CoNi2Cu (Cmmm)

The starting structure is that of Cu (Fm-3m), with 1/2 of the Cu replaced by Ni and 1/4 of the Cu replaced by Co in one ordered arrangement.

The geometry is from LDA (VASP, 500 eV cutoff) under symmetry constraints. Single-point runs followed with rSCAN (VASP). Values from the machine-learned potential MACE-MPA-0 follow a separate relaxation.

Computing times, on virtual CPUs of a shared server
Method | k-points | One run
LDA (VASP) | 9×9×15 | 3.9 min on 1 CPU
rSCAN (VASP) | 9×9×15 | 5.3 min on 8 CPUs
MACE-MPA-0 | n/a | under 1 s on 1 CPU
One run is the wall time to compute the 4-atom cell from scratch, at fixed geometry with those k-points, plus any analysis of its bands, orbitals and charges, which differs between methods.

The density of states is a broadened average over interpolated bands, and can be 20% or more from the value at the Fermi level itself. The Fermi velocity is from interpolated bands, which at times puts it 10 to 20% too low. Bulk CoNi2Cu was computed with parallel spins. At its relaxed geometry under LDA, the lower of two antiparallel starts ends about 25 meV per magnetic atom higher, and no other order was tried.

{"space_group": "Cmmm (No. 65)", "abc_angstrom": [4.897, 6.888, 2.43], "angles": [90, 90, 90], "sites": [["Co", "2c", 0, 0.5, 0.5], ["Ni", "4e", 0.25, 0.25, 0], ["Cu", "2d", 0, 0, 0.5]]}

Property | Method and value
Formation energy (eV/atom) | LDA gives 0.059, MACE-MPA-0 gives 0.052
Spin moment per atom (μB) | LDA gives 0.61, rSCAN gives 0.74
Volume per atom (Å³) | LDA gives 10.24, MACE-MPA-0 gives 11.15
Bulk modulus (GPa) | MACE-MPA-0 gives 192
Density of states at E_F (states/eV per atom) | LDA gives 1.28, rSCAN gives 0.80
Mean Fermi velocity (10⁵ m/s) | LDA gives 2.2, rSCAN gives 3.4

It has no band gap in LDA, and the states at the Fermi level are mainly Ni d and Co d.

At 0 K, MACE-MPA-0 finds no imaginary vibration in a supercell of 64 atoms. In LDA it is unstable against its elements.